Relaxed structures: NbSn2S4Se2

One point defect at a time was put into NbSn2S4Se2: S vacancy (next to 3 Sn); Se vacancy. The perfect cell has 27 atoms. Its lattice was held, and the atoms relaxed.

NbSn2S4Se2 (C2/m), relaxed in rev-vdW-DF2 (CP2K):
{"group": "C2/m", "cell": {"a": 13.364, "b": 3.658, "c": 8.868, "beta": 100.83}, "sites": [["Nb", "2c", 0, 0, 0.5], ["S", "4i", 0.132, 0.5, 0.5222], ["S", "4i", 0.1915, 0.5, 0.143], ["Se", "4i", 0.0106, 0, 0.7972], ["Sn", "4i", 0.1685, 0.5, 0.8333]]}

A neutral S vacancy (next to 3 Sn) in NbSn2S4Se2 (C2/m), 27-atom cell, relaxed in r2SCAN+D3(BJ) (our DFT code):
26
Lattice="-6.8043 5.3965 -0.2122 6.8043 5.3965 0.2122 2.3236 0 -8.5386" pbc="T T T"
S -2.255 3.583 -7.435
S -2.255 7.21 -7.435
Sn -0.503 5.396 -7.12
Se 1.452 3.515 -6.888
Sn 6.283 3.761 -6.921
Sn 6.283 7.032 -6.921
Se 1.452 7.278 -6.888
Se 8.613 5.396 -6.505
Nb -5.368 5.396 -4.576
S -0.478 5.396 -4.543
S -0.441 1.707 -4.417
Nb 1.176 3.448 -4.367
Nb 1.176 7.345 -4.367
S -0.441 9.086 -4.417
S 2.963 5.396 -4.291
S 2.972 1.856 -3.875
S 2.972 8.937 -3.875
Se -6.061 5.396 -1.898
Sn 2.859 5.396 -1.868
Se 0.796 3.701 -1.727
Se 0.796 7.092 -1.727
Sn 2.598 1.805 -1.22
S -2.428 5.396 -1.181
Sn 2.598 8.988 -1.22
S 4.4 3.608 -1.067
S 4.4 7.185 -1.067

A neutral S vacancy (next to 3 Sn) in NbSn2S4Se2 (C2/m), 27-atom cell, relaxed in rVV10 (our DFT code):
26
Lattice="-6.7235 5.5112 -0.3342 6.7235 5.5112 0.3342 2.1468 0 -8.6633" pbc="T T T"
S -2.407 3.659 -7.61
S -2.407 7.364 -7.61
Sn -0.596 5.511 -7.314
Se -4.971 5.511 -7.112
Se 1.419 3.595 -6.954
Sn 6.093 3.814 -6.954
Sn 6.093 7.209 -6.954
Se 1.419 7.427 -6.954
Nb -5.345 5.511 -4.733
S -0.602 5.511 -4.598
S -0.552 1.751 -4.457
S -0.552 9.272 -4.457
Nb 0.987 3.547 -4.406
S 2.869 5.511 -4.363
Nb 0.987 7.476 -4.406
S 2.859 1.907 -3.944
S 2.859 9.115 -3.944
Se -6.111 5.511 -2.021
Sn 2.871 5.511 -1.898
Se 0.717 3.808 -1.735
Se 0.717 7.215 -1.735
S -2.377 5.511 -1.314
Sn 2.529 1.843 -1.209
Sn 2.529 9.18 -1.209
S 4.399 3.667 -1.046
S 4.399 7.356 -1.046

A neutral S vacancy (next to 3 Sn) in NbSn2S4Se2 (C2/m), 27-atom cell, relaxed in rev-vdW-DF2 (CP2K):
26
Lattice="-6.673 5.4871 -0.3452 6.673 5.4871 0.3452 2.1142 0 -8.6124" pbc="T T T"
S -2.424 3.648 -7.563
S -2.424 7.326 -7.563
Sn -0.597 5.487 -7.259
Se -4.939 5.487 -7.086
Se 1.406 3.577 -6.917
Sn 6.032 3.801 -6.887
Sn 6.032 7.173 -6.887
Se 1.406 7.397 -6.917
Nb -5.324 5.487 -4.709
S -0.62 5.487 -4.547
S -0.568 1.74 -4.415
Nb 0.973 3.532 -4.376
S 2.84 5.487 -4.369
Nb 0.973 7.443 -4.376
S -0.568 9.234 -4.415
S 2.839 1.9 -3.94
S 2.839 9.074 -3.94
Se -6.088 5.487 -2.029
Sn 2.865 5.487 -1.903
Se 0.701 3.797 -1.733
Se 0.701 7.178 -1.733
S -2.348 5.487 -1.315
Sn 2.501 1.832 -1.204
Sn 2.501 9.142 -1.204
S 4.387 3.642 -1.035
S 4.387 7.332 -1.035

A neutral Se vacancy in NbSn2S4Se2 (C2/m), 27-atom cell, relaxed in r2SCAN+D3(BJ) (our DFT code):
26
Lattice="-6.8043 5.3965 -0.2122 6.8043 5.3965 0.2122 2.3236 0 -8.5386" pbc="T T T"
S -2.069 3.522 -7.454
S -2.069 7.271 -7.454
S 4.453 5.396 -7.405
Sn 6.471 3.786 -7.083
Sn -0.378 5.396 -7.139
Sn 6.471 7.007 -7.083
Se 1.654 3.55 -6.813
Se 1.654 7.243 -6.813
S -0.468 1.739 -4.589
S -0.48 5.396 -4.568
S -0.468 9.054 -4.589
Nb 1.283 3.56 -4.376
Nb 1.283 7.233 -4.376
S 2.844 1.682 -3.952
S 2.912 5.396 -3.97
S 2.844 9.111 -3.952
Nb 7.798 5.396 -3.651
Se 0.697 3.586 -1.75
Se -6.216 5.396 -1.695
Se 0.697 7.207 -1.75
Sn 2.588 5.396 -1.377
Sn 2.676 1.868 -1.279
S -2.439 5.396 -1.267
Sn 2.676 8.925 -1.279
S 4.436 3.632 -1.184
S 4.436 7.161 -1.184

A neutral Se vacancy in NbSn2S4Se2 (C2/m), 27-atom cell, relaxed in rVV10 (our DFT code):
26
Lattice="-6.7235 5.5112 -0.3342 6.7235 5.5112 0.3342 2.1468 0 -8.6633" pbc="T T T"
S -2.252 3.61 -7.601
S -2.252 7.413 -7.601
S 4.229 5.511 -7.462
Sn -0.514 5.511 -7.252
Sn 6.259 3.831 -7.111
Sn 6.259 7.191 -7.111
Se 1.624 3.634 -6.903
Se 1.624 7.388 -6.903
S -0.552 1.782 -4.624
S -0.544 5.511 -4.616
S -0.552 9.24 -4.624
Nb 1.231 3.624 -4.45
Nb 1.231 7.398 -4.45
S 2.767 1.717 -4.025
S 2.851 5.511 -4.037
S 2.767 9.305 -4.025
Nb 7.628 5.511 -3.588
Se -6.286 5.511 -1.86
Se 0.594 3.676 -1.782
Se 0.594 7.347 -1.782
S -2.398 5.511 -1.371
Sn 2.545 5.511 -1.372
Sn 2.607 1.905 -1.239
S 4.406 3.694 -1.168
S 4.406 7.329 -1.168
Sn 2.607 9.117 -1.239

A neutral Se vacancy in NbSn2S4Se2 (C2/m), 27-atom cell, relaxed in rev-vdW-DF2 (CP2K):
26
Lattice="-6.673 5.4871 -0.3452 6.673 5.4871 0.3452 2.1142 0 -8.6124" pbc="T T T"
S -2.265 3.598 -7.559
S -2.265 7.376 -7.559
S 4.169 5.487 -7.402
Sn -0.513 5.487 -7.207
Sn 6.207 3.806 -7.05
Sn 6.207 7.168 -7.05
Se 1.606 3.621 -6.862
Se 1.606 7.353 -6.862
S -0.568 1.776 -4.58
S -0.564 5.487 -4.572
S -0.568 9.199 -4.58
Nb 1.203 3.611 -4.407
Nb 1.203 7.363 -4.407
S 2.757 1.717 -4.021
S 2.829 5.487 -4.031
S 2.757 9.257 -4.021
Nb 7.584 5.487 -3.573
Se -6.243 5.487 -1.874
Se 0.564 3.656 -1.778
Se 0.564 7.318 -1.778
S -2.351 5.487 -1.367
Sn 2.51 5.487 -1.363
Sn 2.584 1.89 -1.239
S 4.382 3.683 -1.159
S 4.382 7.291 -1.159
Sn 2.584 9.084 -1.239
